Pb3MgSeTe3 (Amm2)

Pb3MgSeTe3 was derived from Pb3HgSeTe3 (Amm2; itself made from PbTe by substitution) by replacing Hg by Mg.

Structure relaxed by HSE06 in our DFT code. Relaxed separately: r2SCAN (our DFT code), r2SCAN+SOC (our DFT code) and the machine-learned potential PET-OMAD-S.

Computing times, on virtual CPUs of a shared AMD EPYC server
Method | k-points | One run
HSE06 (our DFT code) | 4×2×2 | 80 s on 1 CPU
r2SCAN (our DFT code) | 6×4×4 | 96 s on 1 CPU
r2SCAN+SOC (our DFT code) | 6×4×4 | 2.3 min on 2 CPUs
PET-OMAD-S | n/a | under 1 s on 1 CPU
One run is the wall time to compute the 8-atom cell from scratch, at fixed geometry with those k-points, plus any analysis of its bands, orbitals and charges, which differs between methods. Semilocal runs correct the energies, forces and stresses of HSE06 (our DFT code) for a coarse k-mesh, and a single run's time leaves them out.

An atom moved by 1.0 Å as the cell relaxed, so its bonds may not be those that it was built with. The HSE06 k-mesh is coarse, which can put its gap about 0.05 eV off.

The crystal is orthorhombic (Amm2). Its primitive cell in fractional coordinates:
a, b, c = 4.467, 7.746, 7.746 Å; α, β, γ = 106.75°, 90°, 90°
Se 0 0.5303 0.5303
Te 0 0.0061 0.0061
Te 0.5 0.9915 0.5276
Te 0.5 0.5276 0.9915
Mg 0.5 0.6898 0.6898
Pb 0 0.2659 0.7536
Pb 0.5 0.2351 0.2351
Pb 0 0.7536 0.2659

Mg has 2 Se at 2.68 and 2 Te at 2.95 Å.

At 0 K, HSE06 finds no imaginary vibration at the zone centre.

Property | Method and value
Band gap (eV) | HSE06 gives 1.07, r2SCAN gives 0.96, r2SCAN+SOC gives 0.10
Formation energy (eV/atom) | HSE06 gives −0.613, r2SCAN gives −0.656, r2SCAN+SOC gives −0.585, PET-OMAD-S gives −0.509
Volume per atom (Å³) | HSE06 gives 32.08, r2SCAN gives 32.36, r2SCAN+SOC gives 32.32, PET-OMAD-S gives 30.73
Bulk modulus (GPa) | PET-OMAD-S gives 36
Harmonic-mean electron mass (m_e) | r2SCAN gives 0.159
Harmonic-mean hole mass (m_e) | r2SCAN gives 0.15

In HSE06 the gap is indirect. HLE16 in the program VASP disagrees on the band gap, giving 1.47 eV. The tight-binding model GFN1-xTB has no result, as it relaxes the crystal to another structure.